Relaxed structures: NiPSe3

Sheets with different numbers of (0001) layers were taken from layered NiPSe3, stacked as in the bulk. Indices refer to the conventional cell of the ordered crystal (R-3). Each sheet stands free in vacuum, and its atoms and in-plane lattice relaxed.

NiPSe3 (R-3), spin-polarized, not the ground state, relaxed in HSE06+D3 (VASP):
{"group": "R-3", "cell": {"a": 6.146, "c": 20.202}, "sites": [["Ni", "6c", 0, 0, 0.1668], ["P", "6c", 0, 0, 0.4463], ["Se", "18f", 0.0004, 0.654, 0.5798]]}

NiPSe3 (R-3), spin-polarized, not the ground state, relaxed in r2SCAN+D3(BJ) (VASP):
{"group": "R-3", "cell": {"a": 6.134, "c": 19.555}, "sites": [["Ni", "6c", 0, 0, 0.1666], ["P", "6c", 0, 0, 0.4443], ["Se", "18f", 0.0001, 0.3498, 0.4186]]}

A sheet of NiPSe3 (R-3), 1 layer, spin-polarized, not the ground state, relaxed in HSE06+D3 (VASP):
10
Lattice="6.1496 0 0 -3.0748 5.3257 0 0 0 16.0508" pbc="T T F"
Se 0.948 1.775 6.407
Se -2.011 3.617 6.407
Se 1.063 5.259 6.407
P 3.075 1.775 6.94
Ni 0 0 8.025
Ni 0 3.55 8.025
P 3.075 1.775 9.111
Se -0.948 1.775 9.643
Se 2.011 3.617 9.643
Se -1.063 5.259 9.643

A sheet of NiPSe3 (R-3), 1 layer, spin-polarized, not the ground state, relaxed in rev-vdW-DF2 (VASP):
10
Lattice="6.1353 0 0 -3.0676 5.3133 0 0 0 16.0508" pbc="T T F"
Se 0.855 1.771 6.486
Se -1.961 3.687 6.486
Se 1.106 5.168 6.486
P 3.068 1.771 6.905
Ni 0 0 8.025
Ni 0 3.542 8.025
P 3.068 1.771 9.146
Se -0.855 1.771 9.565
Se 1.961 3.687 9.565
Se -1.106 5.168 9.565

A sheet of NiPSe3 (R-3), 1 layer, spin-polarized, not the ground state, relaxed in r2SCAN+D3(BJ) (VASP):
10
Lattice="6.1352 0 0 -3.0676 5.3133 0 0 0 16.0508" pbc="T T F"
Se 0.925 1.771 6.426
Se -1.996 3.627 6.426
Se 1.071 5.229 6.426
P 3.068 1.771 6.937
Ni 0 0 8.025
Ni 0 3.542 8.025
P 3.068 1.771 9.114
Se -0.925 1.771 9.625
Se 1.996 3.627 9.625
Se -1.071 5.229 9.625

A sheet of NiPSe3 (R-3), 2 layers, spin-polarized, not the ground state, relaxed in HSE06+D3 (VASP):
20
Lattice="6.1475 0 0 -3.0737 5.3239 0 0 0 22.3181" pbc="T T F"
Se 0.947 1.774 6.153
Se -2.011 3.616 6.153
Se 1.063 5.257 6.153
P 3.074 1.775 6.686
Ni 0 0 7.771
Ni 0 3.549 7.771
P 3.074 1.775 8.857
Se -0.946 1.776 9.385
Se 2.009 3.617 9.385
Se -1.063 5.255 9.385
Se 1.063 1.843 12.933
Se -2.009 3.481 12.933
Se 0.946 5.323 12.933
P 0 0 13.461
Ni 3.074 1.775 14.547
Ni 0 3.549 14.547
P 0 0 15.632
Se 2.126 0 16.165
Se -1.063 1.841 16.165
Se 2.011 3.482 16.165

A sheet of NiPSe3 (R-3), 2 layers, spin-polarized, not the ground state, relaxed in rev-vdW-DF2 (VASP):
20
Lattice="6.1463 0 0 -3.0731 5.3228 0 0 0 22.3181" pbc="T T F"
Se 0.868 1.778 6.47
Se -1.968 3.682 6.47
Se 1.1 5.186 6.47
P 3.073 1.774 6.924
Ni 0 0 7.997
Ni 0 3.549 8.009
P 3.073 1.774 9.163
Se -0.838 1.767 9.541
Se 1.962 3.714 9.541
Se -1.124 5.165 9.541
Se 3.911 0.007 12.777
Se 1.124 1.932 12.777
Se 4.185 3.383 12.777
P 0 0 13.155
Ni 3.073 1.774 14.321
Ni 0 3.549 14.309
P 0 0 15.394
Se -1.1 1.911 15.848
Se 1.968 3.415 15.848
Se -0.868 5.32 15.848

A sheet of NiPSe3 (R-3), 2 layers, spin-polarized, not the ground state, relaxed in r2SCAN+D3(BJ) (VASP):
20
Lattice="6.1346 0 0 -3.0673 5.3128 0 0 0 22.3181" pbc="T T F"
Se 0.926 1.771 6.287
Se -1.996 3.626 6.287
Se 1.071 5.229 6.287
P 3.067 1.771 6.801
Ni 0 0 7.883
Ni 0 3.542 7.884
P 3.067 1.771 8.979
Se -0.921 1.77 9.48
Se 1.995 3.63 9.48
Se -1.074 5.225 9.48
Se 3.988 0.001 12.838
Se 1.074 1.858 12.838
Se 4.14 3.454 12.838
P 0 0 13.339
Ni 3.067 1.771 14.435
Ni 0 3.542 14.434
P 0 0 15.517
Se 2.142 0 16.031
Se -1.071 1.855 16.031
Se 1.996 3.458 16.031
